Relaxed structures: ScSb3Se3Te3

In ScSb3Se3Te3, every Sc atom was replaced by Ga, As or In. Each began in the structure of ScSb3Se3Te3, and the atoms and the lattice relaxed within its symmetry.

GaSb3Se3Te3 (Cm), unstable to distortion according to a learned potential, relaxed in PBE+D3(BJ) (VASP):
{"group": "Cm", "cell": {"a": 14.774, "b": 4.041, "c": 9.994, "beta": 93.78}, "sites": [["Ga", "2a", 0.4901, 0.5, 0.3427], ["Sb", "2a", 0.0247, 0, 0.7761], ["Sb", "2a", 0.2374, 0, 0.1582], ["Sb", "2a", 0.2697, 0.5, 0.804], ["Se", "2a", 0.0797, 0.5, 0.3262], ["Se", "2a", 0.174, 0, 0.6462], ["Se", "2a", 0.3599, 0, 0.9824], ["Te", "2a", 0.1256, 0.5, 0.9844], ["Te", "2a", 0.3169, 0.5, 0.3599], ["Te", "2a", 0.4221, 0, 0.6199]]}

GaSb3Se3Te3 (Cm), held on the lattice of ScSb3Se3Te3, relaxed in PBE+D3(BJ) (VASP):
{"group": "Cm", "cell": {"a": 14.041, "b": 3.998, "c": 10.161, "beta": 92.1}, "sites": [["Ga", "2a", 0.4858, 0.5, 0.3781], ["Sb", "2a", 0.0285, 0, 0.7772], ["Sb", "2a", 0.2347, 0, 0.1611], ["Sb", "2a", 0.2808, 0.5, 0.8089], ["Se", "2a", 0.065, 0.5, 0.2954], ["Se", "2a", 0.1873, 0, 0.6499], ["Se", "2a", 0.3675, 0, 0.989], ["Te", "2a", 0.1198, 0.5, 0.9749], ["Te", "2a", 0.3, 0.5, 0.3604], ["Te", "2a", 0.4306, 0, 0.605]]}
